Crystal record: CaTi2Ir3 (P4/mmm)

The starting structure is a calculated one from the Alexandria database (agm005771646).

Method
r2SCAN: meta-GGA DFT (our DFT code), gave the structure
HSE06: hybrid DFT (our DFT code), at the r2SCAN geometry
PBEsol: plane-wave DFT (our DFT code), relaxed for itself
PET-MAD-S 1.6: machine-learned potential, relaxed for itself

Computing times, on virtual CPUs of a shared AMD EPYC server
Method | k-points | One run
r2SCAN (our DFT code) | 11×11×3 | 26 s on 1 CPU
r2SCAN (VASP) | 11×11×3 | not given
PBEsol (our DFT code) | 11×11×3 | 15 s on 1 CPU
r2SCAN+SOC (our DFT code) | 11×11×3 | 56 s on 1 CPU
OFR2 (VASP) | 11×11×3 | not given
mBEEF (VASP) | 11×11×3 | not given
HSE06 (our DFT code) | 10×10×3 | 39 s on 4 CPUs
PET-MAD-S 1.6 | n/a | under 1 s on 1 CPU
One run is the wall time to compute the 6-atom cell from scratch, at fixed geometry with those k-points, plus any analysis of its bands, orbitals and charges, which differs between methods.

HSE06 tends to make a metal's bands too wide and its moments too large, so a GGA is often nearer to measurement. The density of states is a broadened average over interpolated bands, and can be 20% or more from the value at the Fermi level itself.

Properties
Property | r2SCAN | HSE06 | PBEsol | PET-MAD-S 1.6
Formation energy (eV/atom) | −0.815 | n/a | −0.705 | −0.860
Volume per atom (Å³) | 16.55 | n/a | 16.19 | 16.71
Bulk modulus (GPa) | n/a | n/a | 156 | 147
Density of states at E_F (states/eV per atom) | 0.50 | 0.37 | 0.54 | n/a
Shear modulus (GPa) | n/a | n/a | 74 | 67
Debye temperature from elasticity (K) | n/a | n/a | 323 | 310
Highest phonon at Γ (cm⁻¹) | n/a | n/a | 330 | 328

It has no band gap in r2SCAN, and the states at the Fermi level are mainly Ti d and Ir d. It has none in HSE06 either.

Stability
At 0 K, PBEsol finds no imaginary vibration at the zone centre.

Structure
The crystal is tetragonal (P4/mmm). Its primitive cell in POSCAR format:
CaTi2Ir3
1.0
3.0612 0 0
0 3.0612 0
0 0 10.596
Ca Ti Ir
1 2 3
Direct
0 0 0
0 0 0.3419
0 0 0.6581
0.5 0.5 0.5
0.5 0.5 0.2117
0.5 0.5 0.7883